Mn6IrCoN2 (Fm-3m)

Mn6IrCoN2 was modelled from Mn6IrNiN2 (Fm-3m; itself made from Mn3IrN by substitution) by replacing Ni by Co.

How was it computed?
We optimised the atoms and lattice with plane-wave PBE in Quantum ESPRESSO, keeping the symmetry. For comparison we relaxed it with the machine-learned potential SevenNet-l3i5.

Computing times, on virtual CPUs of a shared server
Method | k-points | One run
PBE (Quantum ESPRESSO) | 8×8×8 | 2.6 min on 8 CPUs
SevenNet-l3i5 | n/a | 1 s on 1 CPU
One run is the wall time to compute the 10-atom cell from scratch, at fixed geometry with those k-points, plus any analysis of its bands, orbitals and charges, which differs between methods.

The density of states is a broadened average over interpolated bands, and can be 20% or more from the value at the Fermi level itself. The formation energy's elemental references include antiferromagnetic fcc Mn. The spins were started parallel, and another order may lie lower.

Where are the atoms?
data_Mn6IrCoN2
_symmetry_space_group_name_H-M 'Fm-3m'
_symmetry_Int_Tables_number 225
_cell_length_a 7.515
_cell_length_b 7.515
_cell_length_c 7.515
_cell_angle_alpha 90
_cell_angle_beta 90
_cell_angle_gamma 90
loop_
_atom_site_label
_atom_site_fract_x
_atom_site_fract_y
_atom_site_fract_z
N1 0.25 0.25 0.25
Mn1 0 0.25 0.25
Co1 0 0 0.5
Ir1 0 0 0

What is known of its stability?
At 0 K, SevenNet-l3i5 finds it unstable, with imaginary vibration at the zone centre (down to 65i cm⁻¹).

What does the calculation predict?
Formation energy (eV/atom): PBE gives −0.132, SevenNet-l3i5 gives −0.103
Spin moment per atom (μB): PBE gives 0.95
Volume per atom (Å³): PBE gives 10.61, SevenNet-l3i5 gives 11.16
Bulk modulus (GPa): SevenNet-l3i5 gives 119
Density of states at E_F (states/eV per atom): PBE gives 1.22

It has no band gap in PBE, and the states at the Fermi level are mainly Mn d. Local-orbital PW91 in the program SIESTA disagrees on the spin moment per atom, giving 1.30 μB.